Relaxed structures: InGa2Al2As5

One point defect at a time was put into InGa2Al2As5: As vacancy (next to 4 Ga); As vacancy (next to 1 Al and 3 In). The perfect cell has 30 atoms. Its lattice was held, and the atoms relaxed.

A neutral As vacancy (next to 4 Ga) in InGa2Al2As5 (Cm), 30-atom cell, relaxed in PBEsol (VASP):
29
Lattice="-6.101 3.5224 0 6.101 3.5224 0 -2.0337 -1.1741 -16.6422" pbc="T T T"
As -2.239 1.147 -16.109
As -4.192 4.529 -16.109
As -0.08 4.648 -16.024
In -2.129 1.177 -13.445
In -4.111 4.61 -13.445
In -0.009 4.689 -13.375
As -0.078 0.006 -12.359
As 2.002 3.449 -12.359
As -2.059 3.506 -12.336
Al -0.012 0.011 -9.886
Al -2.017 3.53 -9.861
Al 2.039 3.503 -9.886
As -4.061 2.35 -9.097
As 0.018 2.339 -9.022
As 4.07 2.365 -9.022
Al -3.974 2.4 -6.612
Al 0.068 2.312 -6.518
Al 4.072 2.423 -6.518
As 0.043 4.719 -5.869
As -1.996 1.257 -5.644
As -3.975 4.684 -5.644
Ga 0.395 4.923 -3.491
Ga -2.036 1.499 -3.081
Ga -3.786 4.529 -3.081
As 0.008 0.09 -2.546
As 2.117 3.481 -2.546
Ga -2.259 3.39 -0.636
Ga 1.901 3.46 -0.112
Ga -0.119 6.958 -0.112

A neutral As vacancy (next to 1 Al and 3 In) in InGa2Al2As5 (Cm), 30-atom cell, relaxed in PBEsol (VASP):
29
Lattice="-6.101 3.5224 0 6.101 3.5224 0 -2.0337 -1.1741 -16.6422" pbc="T T T"
As -2.074 1.173 -15.926
As -4.088 4.662 -15.926
As -0.055 4.665 -15.754
In -2.272 1.582 -13.279
In -3.833 4.286 -13.279
In -0.411 4.46 -12.975
As -0.157 0.07 -12.421
As 2.016 3.352 -12.421
Al 0.063 0.067 -9.988
Al 2.123 3.544 -9.988
Al -1.887 3.607 -9.996
As -3.957 2.412 -9.244
As 0.084 2.4 -9.131
As -1.947 5.918 -9.131
Al -4.014 2.379 -6.711
Al 0.017 2.382 -6.644
Al -1.996 5.868 -6.644
As -2.01 1.182 -5.858
As 2.052 1.191 -5.858
As 0.05 4.726 -5.841
Ga -2.033 1.172 -3.363
Ga 2.032 1.176 -3.363
Ga 0.015 4.705 -3.34
As -2.046 3.515 -2.558
As 0.003 0.01 -2.529
As 2.044 3.52 -2.529
Ga -2.088 3.491 -0.071
Ga 1.995 3.542 -0.035
Ga -0.002 7.001 -0.035
